Relaxed structures: GaSe

One point defect at a time was put into a sheet of GaSe: Ga vacancy; Se vacancy; Ga-on-Se antisite. The perfect cell has 36 atoms. Its lattice was held, and the atoms relaxed.

A neutral Ga-on-Se antisite in a sheet of GaSe, 36-atom cell, spin-polarized, relaxed in PBE (GPAW):
36
Lattice="11.4569 0 0 -5.7284 9.9219 0 0 0 17.7974" pbc="T T F"
Se 5.744 1.115 6.454
Se 9.532 1.115 6.454
Se -0.019 4.417 6.454
Se 3.838 4.417 6.454
Se 7.638 4.41 6.534
Se -1.913 7.697 6.454
Se 1.909 7.717 6.499
Se 5.732 7.697 6.454
Se 1.909 1.102 6.635
Ga 7.638 0.015 7.656
Ga -1.891 3.297 7.672
Ga 5.71 3.297 7.672
Ga 1.909 3.397 7.681
Ga -3.819 6.636 7.672
Ga -0.013 6.607 7.656
Ga 3.832 6.607 7.656
Ga -1.832 9.877 7.681
Ga 5.651 9.877 7.681
Ga 7.638 0.009 10.137
Ga -0.008 6.61 10.137
Ga 3.827 6.61 10.137
Ga -1.888 3.295 10.153
Ga 5.707 3.295 10.153
Ga 1.909 3.497 10.174
Ga -3.819 6.64 10.153
Ga -1.745 9.827 10.174
Ga 5.564 9.827 10.174
Ga 1.909 1.102 10.684
Se 7.638 4.41 11.293
Se 1.909 7.717 11.304
Se 5.78 1.107 11.377
Se 9.496 1.107 11.377
Se -0.03 4.452 11.377
Se 3.849 4.452 11.377
Se -1.888 7.67 11.377
Se 5.707 7.67 11.377
